CdCo2F6 (P-31m)

The starting structure is a calculated one from the Alexandria database (agm005655393).

We optimised the atoms and lattice with plane-wave HSE06 in our DFT code, keeping the symmetry. We then ran local-orbital LDA+U (SIESTA; U = 4 eV on Co 3d) on the result. For comparison we relaxed it with r2SCAN (our DFT code) and the machine-learned potential MACE-MPA-0.

Computing times, on virtual CPUs of a shared AMD EPYC server
Method | k-points | One run
HSE06 (our DFT code) | 6×6×6 | 82 s on 6 CPUs
r2SCAN (our DFT code) | 6×6×6 | 50 s on 1 CPU
LDA+U (SIESTA) | 6×6×6 | not given
r2SCAN+rVV10 (our DFT code) | 6×6×6 | 33 s on 1 CPU
HSEsol (our DFT code) | 3×3×3 | 54 s on 1 CPU
MACE-MPA-0 | n/a | under 1 s on 1 CPU
PBEsol+DMFT (w2dynamics) | 8×8×8 | not given
One run is the wall time to compute the 9-atom cell from scratch, at fixed geometry with those k-points, plus any analysis of its bands, orbitals and charges, which differs between methods. Semilocal runs correct the energies, forces and stresses of HSEsol (our DFT code) for a coarse k-mesh, and a single run's time leaves them out. DMFT's k-points and times are for primitive cells, which can have fewer atoms, and one run covers its bands and all the iterations of its loop.

Bulk CdCo2F6 was computed with parallel spins. At its relaxed geometry under PBEsol, the lower of two antiparallel starts ends within 15 meV per magnetic atom, so the true order is left open.

The crystal is trigonal (P-31m). Its primitive cell in fractional coordinates:
a, b, c = 5.33, 5.33, 4.748 Å; α, β, γ = 90°, 90°, 120°
F 0.3466 0 0.2744
F 0.6534 0 0.7256
F 0 0.3466 0.2744
F 0 0.6534 0.7256
F 0.6534 0.6534 0.2744
F 0.3466 0.3466 0.7256
Co 0.3333 0.6667 0.5
Co 0.6667 0.3333 0.5
Cd 0 0 0

Cd has 6 F at 2.26 Å; Co has 6 F at 2.05 Å.

At 0 K, PBEsol in our DFT code finds no imaginary vibration at the zone centre.

Property | Method and value
Band gap (eV) | HSE06 gives 3.81, r2SCAN gives 1.77, LDA+U gives 1.94
Formation energy (eV/atom) | HSE06 gives −2.479, r2SCAN gives −2.309
Spin moment per atom (μB) | HSE06 gives 0.67, r2SCAN gives 0.67, LDA+U gives 0.67
Volume per atom (Å³) | HSE06 gives 12.98, r2SCAN gives 12.71, MACE-MPA-0 gives 13.52
Bulk modulus (GPa) | MACE-MPA-0 gives 75
Harmonic-mean electron mass (m_e) | r2SCAN gives 0.489, LDA+U gives 0.468

PBEsol in our DFT code disagrees on the band gap, giving 0.26 eV. Dynamical mean-field theory (PBEsol+DMFT in w2dynamics; U = 8.1 eV and J = 0.88 eV on Co d; a static U of 12 eV on F p) describes the paramagnet at 600 K. Such results depend on U and J, and a gap is typically 0.6 eV off. The paramagnet is an insulator, whose gap is set by a wide band with few states. It has a gap of about 4.9 eV and unscreened d moments of up to 2.9 μB.